Computed properties of Ru2PdNi3GeSi2 (Amm2)

This crystal was derived from Pd3Ni3GeSi2 (P-62m; itself made from PdNiSi by substitution) by replacing 66.7% of the Pd by Ru in an ordered pattern.

How was it computed?
The geometry is from r2SCAN (VASP, 500 eV cutoff) under symmetry constraints. Values from PBEsol (VASP) and the machine-learned potential PET-OMat-S follow a separate relaxation.

Computing times, on virtual CPUs of a shared Intel Xeon server
Method | k-points | One run
r2SCAN (VASP) | 6×6×8 | 3.7 min on 6 CPUs
PBEsol (VASP) | 6×6×8 | 1.9 min on 2 CPUs
OFR2 (VASP) | 6×6×8 | 2.7 min on 4 CPUs
PET-OMat-S | n/a | under 1 s on 1 CPU
One run is the wall time to compute the 9-atom cell from scratch, at fixed geometry with those k-points, plus any analysis of its bands, orbitals and charges, which differs between methods.

The properties listed below are for a state with no moment on Ni. The density of states is a broadened average over interpolated bands, and can be 20% or more from the value at the Fermi level itself.

Where are the atoms?
data_Ru2PdNi3GeSi2
_symmetry_space_group_name_H-M 'Amm2'
_symmetry_Int_Tables_number 38
_cell_length_a 3.714
_cell_length_b 10.371
_cell_length_c 5.782
_cell_angle_alpha 90
_cell_angle_beta 90
_cell_angle_gamma 90
loop_
_atom_site_label
_atom_site_fract_x
_atom_site_fract_y
_atom_site_fract_z
Si1 0 0.3279 0.0058
Ni1 0 0.1245 0.1272
Ni2 0 0 0.7429
Ge1 0.5 0 0.9895
Ru1 0.5 0.2869 0.291
Pd1 0.5 0 0.4196

What does the calculation predict?
Property | r2SCAN | PBEsol | PET-OMat-S
Formation energy (eV/atom) | −0.442 | −0.498 | −0.427
Volume per atom (Å³) | 12.37 | 12.25 | 12.68
Bulk modulus (GPa) | n/a | n/a | 206
Density of states within 0.4 eV of E_F (states/eV per atom) | 0.56 | 0.59 | n/a

It has no band gap in r2SCAN, and the states at the Fermi level are mainly Ru d and Ni d.

What is known of its stability?
At 0 K, PET-OMat-S finds no imaginary vibration in a supercell of 72 atoms. Its r2SCAN energy of mixing from Pd3Ni3GeSi2 and Ru3Ni3GeSi2 in the P-62m structure is +24 meV/atom.